Relaxed structures: Cs2NaAlH6

In Cs2NaAlH6, a fraction x of the Cs atoms was replaced by K. Every composition used one cell of 10 atoms with 2 of these sites, and the atoms and the lattice relaxed.

K2NaAlH6 (Fm-3m), relaxed in PBEsol (VASP):
{"group": "Fm-3m", "cell": {"a": 8.01}, "sites": [["Al", "4a", 0, 0, 0], ["H", "24e", 0, 0, 0.221], ["K", "8c", 0.25, 0.25, 0.25], ["Na", "4b", 0, 0, 0.5]]}
